Cr8Al3C (P422)

Cr8Al3C was modelled from W2B (I4/mcm) by replacing B by Al, then replacing 25% of the Al by C in an ordered pattern, then replacing W by Cr.

We optimised the atoms and lattice with plane-wave r2SCAN in our DFT code, keeping the symmetry. We then ran PBEsol+SOC (VASP) on the result. For comparison we relaxed it with PBEsol (our DFT code).

Computing times, on virtual CPUs of a shared AMD EPYC server
Method | k-points | One run
r2SCAN (our DFT code) | 7×6×6 | 66 s on 1 CPU
PBEsol (our DFT code) | 7×6×6 | 39 s on 1 CPU
PBEsol+SOC (VASP) | 7×6×6 | not given
rSCAN (VASP) | 7×6×6 | not given
PBEsol+DMFT (w2dynamics) | 8×6×6 | not given
One run is the wall time to compute the 12-atom cell from scratch, at fixed geometry with those k-points, plus any analysis of its bands, orbitals and charges, which differs between methods. DMFT's k-points and times are for primitive cells, which can have fewer atoms, and one run covers its bands and all the iterations of its loop.

The properties listed below are for a state with no moment on Cr. The formation energy's elemental references include diamond-cubic C. The density of states is a broadened average over interpolated bands, and can be 20% or more from the value at the Fermi level itself.

Formation energy (eV/atom): r2SCAN gives 0.471, PBEsol gives 0.298
Volume per atom (Å³): r2SCAN gives 11.71, PBEsol gives 11.58
Bulk modulus (GPa): PBEsol gives 199
Density of states within 0.4 eV of E_F (states/eV per atom): r2SCAN gives 0.83, PBEsol gives 0.93, PBEsol+SOC gives 0.95
Shear modulus (GPa): PBEsol gives 90

It has no band gap in r2SCAN, and the states at the Fermi level are mainly Cr d. The machine-learned potential PET-OMat-S disagrees on the shear modulus, giving 57 GPa. Dynamical mean-field theory (PBEsol+DMFT in w2dynamics; U = 4.5 eV and J = 0.7 eV on Cr d) describes the paramagnet at 600 K. Such results depend on U and J. The paramagnet is a Fermi liquid. It has a mass enhancement of 1.4 and no large unscreened d moment.

At 0 K, r2SCAN finds no imaginary vibration at the zone centre. In r2SCAN it is unstable against its elements.

The crystal is tetragonal (P422). Its primitive cell in fractional coordinates:
a, b, c = 4.671, 5.485, 5.485 Å; α, β, γ = 90°, 90°, 90°
C 0.75 0 0
Al 0.25 0.5 0.5
Al 0.25 0 0
Al 0.75 0.5 0.5
Cr 0.9712 0.6593 0.129
Cr 0.5288 0.129 0.6593
Cr 0.5288 0.871 0.3407
Cr 0.9712 0.3407 0.871
Cr 0.9712 0.129 0.3407
Cr 0.5288 0.6593 0.871
Cr 0.5288 0.3407 0.129
Cr 0.9712 0.871 0.6593